Relaxed structures: ZrNb2P

One point defect at a time was put into ZrNb2P: P-on-Nb antisite; Zr-on-Nb antisite. The perfect cell has 24 atoms. Its lattice was held, and the atoms relaxed.

ZrNb2P (Cmcm), relaxed in r2SCAN:
{"group": "Cmcm", "cell": {"a": 3.538, "b": 9.981, "c": 8.022}, "sites": [["Nb", "8f", 0, 0.3498, 0.0537], ["P", "4c", 0, 0.2454, 0.75], ["Zr", "4c", 0, 0.0415, 0.25]]}

ZrNb2P (Cmcm), relaxed in PBEsol:
{"group": "Cmcm", "cell": {"a": 3.505, "b": 9.873, "c": 7.959}, "sites": [["Nb", "8f", 0, 0.3508, 0.0536], ["P", "4c", 0, 0.2451, 0.75], ["Zr", "4c", 0, 0.0419, 0.25]]}

A neutral P-on-Nb antisite in ZrNb2P (Cmcm), 24-atom cell, relaxed in r2SCAN:
24
Lattice="5.3066 4.9906 0 -5.3066 4.9906 0 0 0 8.0219" pbc="T T T"
P -3.538 3.949 0.114
Nb 0.044 3.491 0.461
Nb 3.494 3.491 0.461
Zr 0.022 0.344 1.928
Zr -1.791 5.335 1.928
P 1.769 2.499 2.033
Zr 1.769 5.393 2.022
P -1.736 2.468 2.082
P -0.032 7.458 2.082
Nb -3.538 3.452 3.559
Nb 0.017 3.474 3.593
Nb 3.521 3.474 3.593
Nb -3.538 6.44 4.451
Nb -0.065 6.417 4.457
Nb 3.603 6.417 4.457
P 1.769 7.34 5.832
P -0.001 2.424 6.043
P -1.768 7.414 6.043
Zr -1.766 4.527 6.064
Zr 1.769 4.568 6.077
Zr -0.003 9.517 6.064
Nb -3.538 6.489 7.607
Nb 0.145 6.696 7.656
Nb 3.392 6.696 7.656

A neutral P-on-Nb antisite in ZrNb2P (Cmcm), 24-atom cell, relaxed in PBEsol:
24
Lattice="5.2568 4.9367 0 -5.2568 4.9367 0 0 0 7.9592" pbc="T T T"
P -3.505 3.862 0.124
Nb 0.044 3.466 0.456
Nb 3.461 3.466 0.456
Zr 0.025 0.349 1.91
Zr -1.778 5.286 1.91
P 1.752 2.477 2.018
Zr 1.752 5.339 2.011
P -1.727 2.448 2.057
P -0.026 7.385 2.057
Nb -3.505 3.434 3.53
Nb 0.013 3.447 3.564
Nb 3.491 3.447 3.564
Nb -0.066 6.344 4.42
Nb 3.571 6.344 4.42
Nb -3.505 6.364 4.42
P 1.752 7.275 5.791
P 0.001 2.397 5.999
Zr -1.75 4.472 6.02
Zr 1.752 4.517 6.027
P -1.753 7.334 5.999
Zr -0.002 9.409 6.02
Nb -3.505 6.404 7.551
Nb 0.14 6.608 7.593
Nb 3.364 6.608 7.593

A neutral Zr-on-Nb antisite in ZrNb2P (Cmcm), 24-atom cell, relaxed in r2SCAN:
24
Lattice="5.3066 4.9906 0 -5.3066 4.9906 0 0 0 8.0219" pbc="T T T"
Nb 0.003 3.498 0.428
Nb 3.534 3.498 0.428
Zr -3.538 3.554 0.401
P -1.755 2.54 2.017
P 1.769 2.542 2.005
Zr 1.769 5.41 2.013
P -0.014 7.531 2.017
Zr -0.013 0.432 2.054
Zr -1.755 5.423 2.054
Nb -3.538 3.486 3.582
Nb 0.012 3.494 3.584
Nb 3.526 3.494 3.584
Nb -3.538 6.494 4.447
Nb -0.007 6.479 4.442
Nb 3.544 6.479 4.442
P -0.002 2.452 6.014
Zr -1.764 4.574 5.976
Zr 1.769 4.572 6.011
P -1.767 7.442 6.014
P 1.769 7.402 6.008
Zr -0.005 9.565 5.976
Nb -3.538 6.513 7.59
Nb -0.032 6.451 7.587
Nb 3.57 6.451 7.587

A neutral Zr-on-Nb antisite in ZrNb2P (Cmcm), 24-atom cell, relaxed in PBEsol:
24
Lattice="5.2568 4.9367 0 -5.2568 4.9367 0 0 0 7.9592" pbc="T T T"
Zr -3.505 3.525 0.397
Nb 0.004 3.469 0.424
Nb 3.501 3.469 0.424
Zr -0.014 0.43 2.037
P -1.739 2.517 2.002
P 1.752 2.517 1.991
Zr -1.739 5.367 2.037
Zr 1.752 5.356 1.998
P -0.013 7.454 2.002
Nb -3.505 3.459 3.555
Nb 0.012 3.466 3.557
Nb 3.493 3.466 3.557
Nb -3.505 6.413 4.411
Nb -0.007 6.398 4.406
Nb 3.512 6.398 4.406
Zr -1.746 4.52 5.93
Zr -0.006 9.457 5.93
P -0.003 2.421 5.967
Zr 1.752 4.517 5.964
P 1.752 7.319 5.958
P -1.75 7.357 5.967
Nb -3.505 6.431 7.531
Nb -0.027 6.376 7.53
Nb 3.532 6.376 7.53
